Crystal record: AgAuIn4 (Ama2)

AgAuIn4 was derived from AgIn2 (P63/mmc) by making a 1 + 1 superlattice of Ag and Au (0001) planes, then rearranging the Au and Ag atoms into a pattern of space group Ama2.

How was it computed?
r2SCAN: meta-GGA DFT (our DFT code), gave the structure
PBEsol: plane-wave DFT (our DFT code), relaxed for itself
MACE-MPA-0: machine-learned potential, relaxed for itself

Computing times, on virtual CPUs of a shared AMD EPYC server
Method | k-points | One run
r2SCAN (our DFT code) | 6×6×3 | 4.6 min on 2 CPUs
r2SCAN (VASP) | 6×6×3 | not given
PBEsol (our DFT code) | 6×6×3 | 2.5 min on 2 CPUs
r2SCAN+SOC (our DFT code) | 6×6×3 | 2.1 min on 12 CPUs
HSE06 (our DFT code) | 6×6×3 | 3 min on 16 CPUs
HISS (our DFT code) | 6×6×3 | 2.7 min on 16 CPUs
MACE-MPA-0 | n/a | under 1 s on 1 CPU
One run is the wall time to compute the 24-atom cell from scratch, at fixed geometry with those k-points, plus any analysis of its bands, orbitals and charges, which differs between methods.

The density of states is a broadened average over interpolated bands, and can be 20% or more from the value at the Fermi level itself.

Where are the atoms?
{"space_group": "Ama2 (No. 40)", "abc_angstrom": [13.104, 12.102, 6.988], "angles": [90, 90, 90], "sites": [["Au", "4b", 0.25, 0.4963, 0.4701], ["Au", "4b", 0.25, 0.2211, 0.7027], ["Ag", "4b", 0.25, 0.2663, 0.28], ["Ag", "4b", 0.25, 0.4878, 0.0529], ["In", "8c", 0.6152, 0.0941, 0.2498], ["In", "8c", 0.107, 0.1726, 0.0061], ["In", "8c", 0.0861, 0.1437, 0.4664], ["In", "8c", 0.0768, 0.4066, 0.2749]]}

What is known of its stability?
At 0 K, MACE-MPA-0 finds no imaginary vibration at the zone centre.

What does the calculation predict?
Method | Formation energy (eV/atom) | Volume per atom (Å³) | Bulk modulus (GPa) | Density of states within 0.4 eV of E_F (states/eV per atom)
r2SCAN | −0.082 | 23.09 | n/a | 0.32
PBEsol | −0.060 | 22.29 | n/a | 0.33
MACE-MPA-0 | −0.056 | 24.14 | 42 | n/a

It has no band gap in r2SCAN. It has none in HSE06 or HISS either. With 8×8×4 k-points in place of 6×6×3, r2SCAN gives a density of states within 0.4 eV of E_F of 0.35 states/eV per atom.